Relaxed structures: Al4TeSeS2

One point defect at a time was put into a sheet of Al4TeSeS2: S vacancy (site 2 of 2); Se vacancy; Te vacancy. The perfect cell has 32 atoms. Its lattice was held, and the atoms relaxed.

A neutral S vacancy (site 2 of 2) in a sheet of Al4TeSeS2, 32-atom cell, relaxed in r2SCAN (VASP):
31
Lattice="7.5067 6.4548 0 -7.5067 6.4548 0 0 0 18.2144" pbc="T T F"
Se 1.877 3.08 6.387
Se -1.898 3.083 6.586
Se -1.856 9.538 6.586
Se 1.877 9.541 6.56
S -3.772 6.335 6.764
S 0.004 6.291 6.766
S 3.75 6.291 6.766
S 0.018 12.79 6.764
Al 0.054 2.038 7.644
Al -3.807 8.493 7.644
Al 1.877 5.184 7.694
Al -5.63 5.265 7.73
Al -1.896 5.283 7.713
Al 5.65 5.283 7.713
Al 0.025 8.415 7.722
Al 3.728 8.415 7.722
Al 0.093 2.281 10.243
Al 1.877 4.632 10.22
Al -3.847 8.735 10.243
Al -5.63 5.18 10.312
Al -1.943 5.191 10.276
Al 5.696 5.191 10.276
Al 0.051 8.456 10.296
Al 3.702 8.456 10.296
S -1.92 3.073 11.192
S -1.833 9.528 11.192
S 1.877 9.533 11.285
Te 0.08 6.121 11.624
Te 3.673 6.121 11.624
Te -7.478 6.477 11.674
Te -3.782 6.477 11.674

A neutral S vacancy (site 2 of 2) in a sheet of Al4TeSeS2, 32-atom cell, relaxed in PBEsol (VASP):
31
Lattice="7.4392 6.3927 0 -7.4392 6.3927 0 0 0 18.2144" pbc="T T F"
Se 1.86 3.056 6.345
Se 1.86 9.45 6.522
Se -1.878 3.05 6.56
Se -1.842 9.443 6.56
S 0.004 6.234 6.734
S 3.716 6.234 6.734
S -3.741 6.274 6.731
S 0.022 12.667 6.731
Al 0.067 2.023 7.653
Al 1.86 5.132 7.69
Al -5.579 5.21 7.734
Al -1.88 5.232 7.711
Al 5.6 5.232 7.711
Al 0.028 8.34 7.73
Al 3.691 8.34 7.73
Al -3.786 8.416 7.653
Al 1.86 4.581 10.213
Al 0.128 2.269 10.251
Al -5.579 5.123 10.316
Al -1.936 5.142 10.27
Al 5.656 5.142 10.27
Al 0.051 8.37 10.303
Al 3.668 8.37 10.303
Al -3.847 8.662 10.251
S -1.892 3.039 11.224
S -1.828 9.431 11.224
S 1.86 9.437 11.337
Te 0.083 6.05 11.646
Te 3.637 6.05 11.646
Te 0.031 0.031 11.703
Te -3.75 6.423 11.703

A neutral Se vacancy in a sheet of Al4TeSeS2, 32-atom cell, relaxed in r2SCAN (VASP):
31
Lattice="7.5067 6.4548 0 -7.5067 6.4548 0 0 0 18.2144" pbc="T T F"
Se 1.877 9.529 6.519
Se -1.78 3.069 6.587
Se -1.973 9.524 6.587
S 0.045 6.226 6.75
S 3.708 6.226 6.75
S -3.799 6.402 6.754
S 0.045 12.856 6.754
Al 0.258 2.11 7.722
Al 1.877 5.031 7.721
Al -5.63 5.276 7.669
Al -1.901 5.292 7.669
Al 5.654 5.292 7.669
Al -0.012 8.396 7.653
Al 3.765 8.396 7.653
Al -4.011 8.565 7.722
Al -5.63 5.151 10.244
Al -1.893 5.168 10.238
Al 5.646 5.168 10.238
Al 0 8.511 10.226
Al 3.754 8.511 10.226
Al 0.061 2.094 10.312
Al 1.877 5.084 10.317
Al -3.814 8.549 10.312
S -1.876 3.068 11.178
S -1.877 9.523 11.178
S 1.877 9.511 11.189
S 1.877 3.067 11.396
Te -3.759 6.292 11.687
Te -0.007 6.297 11.667
Te 3.761 6.297 11.667
Te 0.006 12.747 11.687

A neutral Se vacancy in a sheet of Al4TeSeS2, 32-atom cell, relaxed in PBEsol (VASP):
31
Lattice="7.4392 6.3927 0 -7.4392 6.3927 0 0 0 18.2144" pbc="T T F"
Se 1.86 9.439 6.474
Se -1.76 3.035 6.562
Se -1.959 9.427 6.562
S 0.057 6.148 6.723
S 3.663 6.148 6.723
S -7.389 6.365 6.726
S -3.77 6.365 6.726
Al 0.284 2.123 7.725
Al 1.86 4.916 7.715
Al -5.579 5.225 7.665
Al -1.891 5.247 7.663
Al 5.61 5.247 7.663
Al -0.003 8.308 7.653
Al 3.723 8.308 7.653
Al -4.003 8.516 7.725
Al -5.579 5.103 10.238
Al -1.876 5.121 10.227
Al 5.596 5.121 10.227
Al 0.005 8.428 10.224
Al 3.714 8.428 10.224
Al 0.076 2.083 10.319
Al 1.86 5.018 10.311
Al -3.796 8.476 10.319
S -1.86 3.037 11.207
S -1.86 9.43 11.207
S 1.86 9.42 11.232
S 1.86 3.037 11.465
Te -3.725 6.233 11.708
Te -0.006 6.233 11.686
Te 3.725 6.233 11.686
Te 0.005 12.625 11.708

A neutral Te vacancy in a sheet of Al4TeSeS2, 32-atom cell, relaxed in r2SCAN (VASP):
31
Lattice="7.5067 6.4548 0 -7.5067 6.4548 0 0 0 18.2144" pbc="T T F"
Se -1.867 3.073 6.55
Se 1.867 3.073 6.55
S 0 6.292 6.512
Se -1.882 9.517 6.589
Se 1.882 9.517 6.589
S -3.761 6.298 6.799
S 3.761 6.298 6.799
S 0 12.735 6.785
Al -1.802 5.289 7.645
Al 1.802 5.289 7.645
Al 0 8.322 7.608
Al 0 1.967 7.714
Al -3.781 8.441 7.725
Al 3.781 8.441 7.725
Al -5.633 5.241 7.755
Al 5.633 5.241 7.755
Al -1.467 5.351 10.218
Al 1.467 5.351 10.218
Al 0 8.24 10.211
Al 0 2.086 10.29
Al -5.612 5.097 10.33
Al 5.612 5.097 10.33
Al -3.808 8.585 10.293
Al 3.808 8.585 10.293
S -1.801 3.217 11.201
S 1.801 3.217 11.201
S -1.809 9.404 11.207
S 1.809 9.404 11.207
Te -3.581 6.29 11.62
Te 3.581 6.29 11.62
Te 0 12.759 11.739

A neutral Te vacancy in a sheet of Al4TeSeS2, 32-atom cell, relaxed in PBEsol (VASP):
31
Lattice="7.4392 6.3927 0 -7.4392 6.3927 0 0 0 18.2144" pbc="T T F"
Se -1.851 3.048 6.519
Se 1.851 3.048 6.519
S 0 6.229 6.463
Se -1.862 9.421 6.556
Se 1.862 9.421 6.556
S 0 12.617 6.748
S -3.73 6.238 6.776
S 3.73 6.238 6.776
Al -1.775 5.245 7.645
Al 1.775 5.245 7.645
Al 0 8.228 7.623
Al 0 1.956 7.717
Al -3.745 8.367 7.733
Al 3.745 8.367 7.733
Al -5.59 5.185 7.755
Al 5.59 5.185 7.755
Al -1.451 5.33 10.219
Al 1.451 5.33 10.219
Al 0 8.085 10.225
Al 0 2.072 10.293
Al -5.58 5.029 10.326
Al 5.58 5.029 10.326
Al -3.783 8.516 10.297
Al 3.783 8.516 10.297
S -1.78 3.212 11.24
S 1.78 3.212 11.24
S -1.781 9.289 11.245
S 1.781 9.289 11.245
Te -3.565 6.226 11.632
Te 3.565 6.226 11.632
Te 0 12.643 11.77
